Relaxed structures: MnFeF4

In MnFeF4, every Fe atom was replaced by Cr, Co or Ni. Each began in the structure of MnFeF4, and the atoms and the lattice relaxed within its symmetry.

MnFeF4 (Cmmm), spin-polarized, relaxed in PBEsol (VASP):
{"group": "Cmmm", "cell": {"a": 6.805, "b": 6.869, "c": 3.174}, "sites": [["F", "4h", 0.203, 0, 0.5], ["F", "4i", 0, 0.301, 0], ["Fe", "2c", 0, 0.5, 0.5], ["Mn", "2a", 0, 0, 0]]}
